Crystal record: AgMgGa2Ge2 (P3m1)

AgMgGa2Ge2 was derived from LiMgGa2Ge2 (P3m1; itself made from LiGaGe by substitution) by replacing Li by Ag.

Method
Structure relaxed by PBEsol in the program GPAW. Relaxed separately: the machine-learned potential PET-OMat-S.

Computing times, on virtual CPUs of a shared server
Method | k-points | One run
PBEsol (GPAW) | 10×10×6 | 82 s on 2 CPUs
PET-OMat-S | n/a | under 1 s on 1 CPU
One run is the wall time to compute the 6-atom cell from scratch, at fixed geometry with those k-points, plus any analysis of its bands, orbitals and charges, which differs between methods.

A machine-learned potential finds that this structure, once disturbed, distorts and gains at least 24 meV per atom. The density of states is a broadened average over interpolated bands, and can be 20% or more from the value at the Fermi level itself. A review of the runs doubts the volume per atom from PBEsol (GPAW), as the k-mesh, or the interpolation on it, may be too coarse.

Structure
The crystal is trigonal, P3m1 (No. 156), with a = 4.352 Å, c = 6.903 Å. Its sites are Ag 1a (0, 0, 0.747); Mg 1a (0, 0, 0.245); Ga 1c (2/3, 1/3, 0.456), 1b (1/3, 2/3, 0.939); Ge 1b (1/3, 2/3, 0.556), 1c (2/3, 1/3, 0.058).

Properties
Property | PBEsol | PET-OMat-S
Formation energy (eV/atom) | 0.049 | 0.041
Volume per atom (Å³) | 18.87 | 19.75
Density of states at E_F (states/eV per atom) | 0.36 | n/a

It has no band gap in PBEsol. Local-orbital PBE in the program CP2K has no result, as it failed a test of convergence.

Stability
At 0 K, PET-OMat-S finds it unstable against strain. In PBEsol it is unstable against its elements.